Computed properties of SnAs2Te4 (R-3m)

SnAs2Te4 was modelled from GeAs2Te4 (R-3m) by replacing Ge by Sn.

How was it computed?
Our DFT code relaxed the cell in r2SCAN+rVV10, with our DFT code's soft PAW datasets, plane waves to 500 eV, Gaussian smearing of 0.02 eV. That geometry also served for the hybrid HSE06 (VASP). A copy was also relaxed with rVV10 (our DFT code).

Computing times, on virtual CPUs of a shared AMD EPYC server
Method | k-points | One run
r2SCAN+rVV10 (our DFT code) | 6×6×6 | 36 s on 1 CPU
r2SCAN+rVV10 (VASP) | 6×6×6 | not given
rVV10 (our DFT code) | 6×6×6 | 26 s on 1 CPU
r2SCAN (VASP) | 6×6×6 | not given
HSE06 (VASP) | 4×4×4 | not given
HSEsol (VASP) | 4×4×4 | not given
One run is the wall time to compute the 7-atom cell from scratch, at fixed geometry with those k-points, plus any analysis of its bands, orbitals and charges, which differs between methods.

Spin-orbit coupling is left out of the properties listed below, though the crystal holds Te.

What does the calculation predict?
Band gap (eV): r2SCAN+rVV10 gives 0.26, HSE06 gives 0.44, rVV10 gives 0.05
Formation energy (eV/atom): r2SCAN+rVV10 gives −0.063, rVV10 gives −0.077
Volume per atom (Å³): r2SCAN+rVV10 gives 29.16, rVV10 gives 30.64
Bulk modulus (GPa): rVV10 gives 39
Shear modulus (GPa): rVV10 gives 24
Highest TO phonon at Γ (cm⁻¹): r2SCAN+rVV10 gives 192, rVV10 gives 172

The r2SCAN+rVV10 gap is so narrow that the bands may be crossed or inverted. LMBJ in the program VASP has no result, as it failed a test of convergence.

What is known of its stability?
At 0 K, r2SCAN+rVV10 finds it unstable, with imaginary vibration at the zone centre (down to 44i cm⁻¹), though LDA in the program VASP finds no imaginary vibration at the zone centre.

Where are the atoms?
data_SnAs2Te4
_symmetry_space_group_name_H-M 'R-3m'
_symmetry_Int_Tables_number 166
_cell_length_a 4.16
_cell_length_b 4.16
_cell_length_c 40.85
_cell_angle_alpha 90
_cell_angle_beta 90
_cell_angle_gamma 120
loop_
_atom_site_label
_atom_site_fract_x
_atom_site_fract_y
_atom_site_fract_z
Sn1 0 0 0
As1 0 0 0.4257
Te1 0 0 0.1295
Te2 0 0 0.2857

Sn has 6 Te at 3.09 Å.